Orthorhombic HfTi2VO8 from first principles

The starting structure is that of TiO2 (P4_2/mnm), with 1/4 of the Ti replaced by V and 1/4 of the Ti replaced by Hf in one ordered arrangement.

r2SCAN: meta-GGA DFT (VASP), gave the structure
HSE06: hybrid DFT (VASP), at the r2SCAN geometry
PBEsol: plane-wave DFT (VASP), relaxed for itself
MACE-MPA-0: machine-learned potential, relaxed for itself

Computing times, on virtual CPUs of a shared Intel Xeon server
Method | k-points | One run
r2SCAN (VASP) | 7×7×7 | 3.5 min on 12 CPUs
PBEsol (VASP) | 7×7×7 | 3 min on 6 CPUs
r2SCAN+rVV10 (VASP) | 7×7×7 | 6.2 min on 8 CPUs
HSE06 (VASP) | 4×4×4 | 28 min on 16 CPUs
MACE-MPA-0 | n/a | under 1 s on 1 CPU
One run is the wall time to compute the 12-atom cell from scratch, at fixed geometry with those k-points, plus any analysis of its bands, orbitals and charges, which differs between methods.

The density of states is a broadened average over interpolated bands, and can be 20% or more from the value at the Fermi level itself. The spins were started parallel, and another order may lie lower.

Property | Method and value
Band gap (eV) | r2SCAN gives 0.48, HSE06 gives 2.51, PBEsol gives 0.00
Formation energy (eV/atom) | r2SCAN gives −3.283, PBEsol gives −3.045
Spin moment per atom (μB) | r2SCAN gives 0.08, HSE06 gives 0.08, PBEsol gives 0.08
Volume per atom (Å³) | r2SCAN gives 10.79, PBEsol gives 10.69, MACE-MPA-0 gives 11.20
Density of states within 0.4 eV of E_F (states/eV per atom) | PBEsol gives 0.30

In r2SCAN the valence edge is mainly V d and O p; the conduction edge is mainly V d.

At 0 K, MACE-MPA-0 finds it unstable, with imaginary vibration at the zone centre (down to 99i cm⁻¹).

The crystal is orthorhombic, Imm2 (No. 44), with a = 6.495 Å, b = 6.570 Å, c = 6.067 Å. Its sites are O 4c (0.293, 0, 0.760), 4d (0, 0.195, 0.498), 4c (0.302, 0, 0.237), 4d (0, 0.189, 0.000); Ti 2b (1/2, 0, 0.005), 2a (0, 0, 0.251); V 2a (0, 0, 0.752); Hf 2b (0, 1/2, 0.001).